Relaxed structures: AgCuF4

Sheets with different numbers of (001) layers were taken from layered AgCuF4, stacked as in the bulk. Indices refer to the conventional cell of the ordered crystal (P21/c). Each sheet stands free in vacuum, and its atoms and in-plane lattice relaxed.

A sheet of AgCuF4 (P21/c), 1 layer, relaxed in PBE+D3(BJ) (GPAW):
6
Lattice="5.8101 0.1546 0 0.1062 3.7305 0 0 0 14.361" pbc="T T F"
F 4.918 1.434 6.198
F 1.61 0.351 6.338
Cu 0 0 7.18
Ag 2.958 1.943 7.18
F 4.306 3.534 8.023
F 0.999 2.451 8.163

A sheet of AgCuF4 (P21/c), 2 layers, relaxed in PBE+D3(BJ) (GPAW):
12
Lattice="5.5705 0 0 0 4.7907 0 0 0 17.3432" pbc="T T F"
F 1.548 0.793 6.412
F 4.57 1.467 6.444
Cu 0.002 0.08 7.147
Ag 2.78 2.382 7.202
F 1.001 3.439 7.811
F 4.025 4.067 7.815
F 1.24 1.04 9.528
F 3.786 1.668 9.532
Ag 5.565 2.725 10.142
Cu 2.788 0.237 10.196
F 1.785 3.64 10.899
F 4.334 4.315 10.931
